Crystal record: Cd2Zn2TeSe3 (R3m)

This crystal was built from MnZnTe2 (R3m) by replacing Mn by Cd, then replacing 75% of the Te by Se in an ordered pattern. Its cell repeats the parent's along one axis only, so it is a superlattice, whose gap and energy can be far from those of a well-mixed alloy.

Method
LDA: plane-wave DFT (our DFT code), gave the structure
HSE06: hybrid DFT (VASP), at the LDA geometry
MACE-MPA-0+D3(BJ): machine-learned potential, relaxed for itself
r2SCAN: meta-GGA DFT (VASP), at the LDA geometry

Computing times, on virtual CPUs of a shared Intel Xeon (Granite Rapids) server
Method | k-points | One run
LDA (our DFT code) | 4×4×4 | 50 s on 1 CPU
r2SCAN (VASP) | 4×4×4 | not given
HSE06 (VASP) | 2×2×2 | not given
MACE-MPA-0+D3(BJ) | n/a | under 1 s on 1 CPU
One run is the wall time to compute the 8-atom cell from scratch, at fixed geometry with those k-points, plus any analysis of its bands, orbitals and charges, which differs between methods.

Spin-orbit coupling is left out of the properties listed below, though the crystal holds Te.

Structure
data_Cd2Zn2TeSe3
_symmetry_space_group_name_H-M 'R3m'
_symmetry_Int_Tables_number 160
_cell_length_a 4.16
_cell_length_b 4.16
_cell_length_c 41.125
_cell_angle_alpha 90
_cell_angle_beta 90
_cell_angle_gamma 120
loop_
_atom_site_label
_atom_site_fract_x
_atom_site_fract_y
_atom_site_fract_z
Cd1 0 0 0.4993
Cd2 0 0 0.0055
Zn1 0 0 0.7511
Zn2 0 0 0.2456
Se1 0 0 0.5624
Se2 0 0 0.068
Se3 0 0 0.8096
Te1 0 0 0.3085

Stability
At 0 K, LDA finds no imaginary vibration at the zone centre.

Properties
Band gap (eV): LDA gives 0.00, HSE06 gives 1.01, r2SCAN gives 0.38
Formation energy (eV/atom): LDA gives −0.475, MACE-MPA-0+D3(BJ) gives −0.511
Volume per atom (Å³): LDA gives 25.68, MACE-MPA-0+D3(BJ) gives 27.15
Bulk modulus (GPa): LDA gives 57, MACE-MPA-0+D3(BJ) gives 48
Harmonic-mean electron mass (m_e): r2SCAN gives 0.101
Harmonic-mean hole mass (m_e): r2SCAN gives 0.26

It has no band gap in LDA.